Relaxed structures: As2Te3

In As2Te3, a fraction x of the Te atoms was replaced by S. Every composition used one cell of 10 atoms with 6 of these sites, and the atoms and the lattice relaxed.

As2Te3 (C2/m), relaxed in r2SCAN+D3(BJ) (VASP):
{"group": "C2/m", "cell": {"a": 14.553, "b": 4.019, "c": 9.955, "beta": 95.04}, "sites": [["As", "4i", 0.118, 0, 0.44], ["As", "4i", 0.2046, 0.5, 0.1416], ["Te", "4i", 0.0346, 0.5, 0.2877], ["Te", "4i", 0.1277, 0, 0.9673], ["Te", "4i", 0.2206, 0.5, 0.6629]]}

As2Te3 (C2/m), relaxed in rev-vdW-DF2 (VASP):
{"group": "C2/m", "cell": {"a": 14.348, "b": 4.069, "c": 9.899, "beta": 96.05}, "sites": [["As", "4i", 0.1155, 0, 0.446], ["As", "4i", 0.201, 0.5, 0.141], ["Te", "4i", 0.0296, 0.5, 0.2854], ["Te", "4i", 0.1237, 0, 0.9622], ["Te", "4i", 0.2188, 0.5, 0.6598]]}

As2Te2S (C2/m), relaxed in r2SCAN+D3(BJ) (VASP):
{"group": "C2/m", "cell": {"a": 13.786, "b": 3.855, "c": 9.89, "beta": 95.94}, "sites": [["As", "4i", 0.1128, 0, 0.4321], ["As", "4i", 0.2022, 0.5, 0.1433], ["S", "4i", 0.0478, 0.5, 0.2989], ["Te", "4i", 0.1221, 0, 0.9594], ["Te", "4i", 0.2105, 0.5, 0.6561]]}

As2Te2S (C2/m), relaxed in rev-vdW-DF2 (VASP):
{"group": "C2/m", "cell": {"a": 13.612, "b": 3.904, "c": 9.838, "beta": 96.98}, "sites": [["As", "4i", 0.1104, 0, 0.4348], ["As", "4i", 0.1962, 0.5, 0.1412], ["S", "4i", 0.0428, 0.5, 0.2936], ["Te", "4i", 0.1185, 0, 0.9521], ["Te", "4i", 0.2082, 0.5, 0.6543]]}

As2Te2S (C2/m), relaxed in HSE06+D3 (VASP):
{"group": "C2/m", "cell": {"a": 13.904, "b": 3.818, "c": 9.915, "beta": 95.25}, "sites": [["As", "4i", 0.1139, 0, 0.4302], ["As", "4i", 0.2043, 0.5, 0.1437], ["S", "4i", 0.0505, 0.5, 0.301], ["Te", "4i", 0.1244, 0, 0.9623], ["Te", "4i", 0.2121, 0.5, 0.6574]]}

As4Te3S3 (Cm), relaxed in r2SCAN+D3(BJ) (VASP):
{"group": "Cm", "cell": {"a": 13.727, "b": 3.802, "c": 9.727, "beta": 95.55}, "sites": [["As", "2a", 0.118, 0, 0.427], ["As", "2a", 0.2233, 0.5, 0.1454], ["As", "2a", 0.3072, 0, 0.8675], ["As", "2a", 0.3828, 0.5, 0.5546], ["S", "2a", 0.2687, 0, 0.3586], ["S", "2a", 0.3669, 0.5, 0.0418], ["S", "2a", 0.4557, 0, 0.6791], ["Te", "2a", 0.0263, 0.5, 0.268], ["Te", "2a", 0.1315, 0, 0.9728], ["Te", "2a", 0.2194, 0.5, 0.6852]]}

As4TeS5 (Cm), relaxed in rev-vdW-DF2 (VASP):
{"group": "Cm", "cell": {"a": 13.433, "b": 3.683, "c": 9.144, "beta": 94.92}, "sites": [["As", "2a", 0.1252, 0, 0.4542], ["As", "2a", 0.2009, 0.5, 0.1455], ["As", "2a", 0.304, 0, 0.8613], ["As", "2a", 0.3795, 0.5, 0.5461], ["S", "2a", 0.0481, 0.5, 0.3046], ["S", "2a", 0.2336, 0.5, 0.6645], ["S", "2a", 0.2735, 0, 0.349], ["S", "2a", 0.3646, 0.5, 0.0314], ["S", "2a", 0.4605, 0, 0.6881], ["Te", "2a", 0.1101, 0, 0.9552]]}

As4TeS5 (Cm), relaxed in HSE06+D3 (VASP):
{"group": "Cm", "cell": {"a": 13.753, "b": 3.616, "c": 9.317, "beta": 93.85}, "sites": [["As", "2a", 0.1227, 0, 0.4348], ["As", "2a", 0.2099, 0.5, 0.144], ["As", "2a", 0.2992, 0, 0.8607], ["As", "2a", 0.3775, 0.5, 0.5613], ["S", "2a", 0.0523, 0.5, 0.2964], ["S", "2a", 0.2375, 0.5, 0.6743], ["S", "2a", 0.2681, 0, 0.347], ["S", "2a", 0.3592, 0.5, 0.0269], ["S", "2a", 0.4552, 0, 0.6897], ["Te", "2a", 0.1184, 0, 0.9648]]}

As2S3 (C2/m), relaxed in r2SCAN+D3(BJ) (VASP):
{"group": "C2/m", "cell": {"a": 13.33, "b": 3.551, "c": 9.168, "beta": 95.62}, "sites": [["As", "4i", 0.1124, 0, 0.4299], ["As", "4i", 0.2034, 0.5, 0.1337], ["S", "4i", 0.0319, 0.5, 0.2939], ["S", "4i", 0.1386, 0, 0.9546], ["S", "4i", 0.2375, 0.5, 0.6684]]}

As2S3 (C2/m), relaxed in rev-vdW-DF2 (VASP):
{"group": "C2/m", "cell": {"a": 13.024, "b": 3.602, "c": 9.071, "beta": 95.8}, "sites": [["As", "4i", 0.116, 0, 0.4413], ["As", "4i", 0.201, 0.5, 0.1365], ["S", "4i", 0.0346, 0.5, 0.2927], ["S", "4i", 0.131, 0, 0.9642], ["S", "4i", 0.2281, 0.5, 0.6604]]}
